Monoclinic ZrRu2TaN4 from first principles

ZrRu2TaN4 was modelled from ZrTi2TaN4 (P2/m) by replacing Ti by Ru.

Method
r2SCAN: meta-GGA DFT (our DFT code), gave the structure
HSE06: hybrid DFT (our DFT code), at the r2SCAN geometry
PBEsol: plane-wave DFT (our DFT code), relaxed for itself

Computing times, on virtual CPUs of a shared AMD EPYC server
Method | k-points | One run
r2SCAN (our DFT code) | 7×11×7 | 74 s on 1 CPU
r2SCAN (VASP) | 7×11×7 | not given
PBEsol (our DFT code) | 7×11×7 | 45 s on 1 CPU
r2SCAN+rVV10 (our DFT code) | 7×11×7 | 37 s on 1 CPU
HSE06 (our DFT code) | 6×9×6 | 50 s on 4 CPUs
PBEsol+DMFT (w2dynamics) | 10×8×6 | not given
One run is the wall time to compute the 8-atom cell from scratch, at fixed geometry with those k-points, plus any analysis of its bands, orbitals and charges, which differs between methods. DMFT's k-points and times are for primitive cells, which can have fewer atoms, and one run covers its bands and all the iterations of its loop.

A machine-learned potential finds that this structure, once disturbed, distorts and gains at least 27 meV per atom. HSE06 tends to make a metal's bands too wide and its moments too large, so a GGA is often nearer to measurement. The density of states is a broadened average over interpolated bands, and can be 20% or more from the value at the Fermi level itself.

Structure
data_ZrRu2TaN4
_symmetry_space_group_name_H-M 'P2/m'
_symmetry_Int_Tables_number 10
_cell_length_a 4.875
_cell_length_b 3.269
_cell_length_c 5.655
_cell_angle_alpha 90
_cell_angle_beta 112.66
_cell_angle_gamma 90
loop_
_atom_site_label
_atom_site_fract_x
_atom_site_fract_y
_atom_site_fract_z
N1 0.2519 0 0.742
N2 0.2579 0.5 0.2616
Ru1 0.5 0.5 0
Ru2 0.5 0 0.5
Zr1 0 0 0
Ta1 0 0.5 0.5

Properties
Property | Method and value
Formation energy (eV/atom) | r2SCAN gives −0.592, PBEsol gives −0.588
Volume per atom (Å³) | r2SCAN gives 10.39, PBEsol gives 10.14
Bulk modulus (GPa) | PBEsol gives 326
Density of states at E_F (states/eV per atom) | r2SCAN gives 0.36, HSE06 gives 0.29, PBEsol gives 0.38
Shear modulus (GPa) | PBEsol gives 154
Debye temperature from elasticity (K) | PBEsol gives 579
Highest phonon at Γ (cm⁻¹) | PBEsol gives 616

It has no band gap in r2SCAN, and the states at the Fermi level are mainly Ru d and Ta d. It has none in HSE06 either. The machine-learned potential SevenNet-0 has no result, as it relaxes the crystal to another structure. Dynamical mean-field theory (PBEsol+DMFT in w2dynamics; U = 4.8 eV and J = 0.62 eV on Ru d; a static U of 6 eV on N p) describes the paramagnet at 600 K. Such results depend on U and J, and some true Mott insulators stay metals. The paramagnet is a Fermi liquid. It has a mass enhancement of 1.1 and no large unscreened d moment.

Stability
At 0 K, PBEsol finds it unstable, with imaginary vibration at the zone centre (down to 113i cm⁻¹).